AgLiTaNbO6 (R3)

AgLiTaNbO6 was modelled from NaLiNb2O6 (R3; itself made from LiNbO3 by substitution) by replacing 50% of the Nb by Ta in an ordered pattern, then replacing Na by Ag.

Structure relaxed by PBE in the program VASP. Also run on that structure: the hybrid HSE06@PBE (GPAW) and r2SCAN (VASP). Relaxed separately: the machine-learned potential MACE-MPA-0.

Computing times, on virtual CPUs of a shared server
Method | k-points | One run
PBE (VASP) | 5×5×5 | not given
r2SCAN (VASP) | 5×5×5 | not given
HSE06@PBE (GPAW) | 3×3×3 | 2.5 min on 2 CPUs
MACE-MPA-0 | n/a | under 1 s on 1 CPU
One run is the wall time to compute the 10-atom cell from scratch, at fixed geometry with those k-points, plus any analysis of its bands, orbitals and charges, which differs between methods.

The HSE06@PBE k-mesh misses a band edge, which was reached by a step of 0.15 eV along the PBE bands.

Property | Method and value
Band gap (eV) | PBE gives 2.29, HSE06@PBE gives 4.27, r2SCAN gives 2.56
Formation energy (eV/atom) | PBE gives −2.286, MACE-MPA-0 gives −2.387
Volume per atom (Å³) | PBE gives 11.97, MACE-MPA-0 gives 12.04
Bulk modulus (GPa) | MACE-MPA-0 gives 102

In PBE the gap is nearly direct; the valence edge is mainly Ag d and O p; the conduction edge is mainly Nb d and Ta d.

At 0 K, MACE-MPA-0 finds no imaginary vibration in a supercell of 80 atoms.

Trigonal, R3 (No. 146, hexagonal axes), with a = 5.430 Å, c = 14.060 Å
Li 3a (0, 0, 0.2931)
O 9b (0.1026, 0.3435, 0.0655), 9b (0.0000, 0.5985, 0.2361)
Ag 3a (0, 0, 0.7465)
Ta 3a (0, 0, 0.9964)
Nb 3a (0, 0, 0.5030)

Li has 6 O at 2.16 to 2.32 Å; Ta has 6 O at 1.92 to 2.12 Å; Nb has 6 O at 1.90 to 2.14 Å.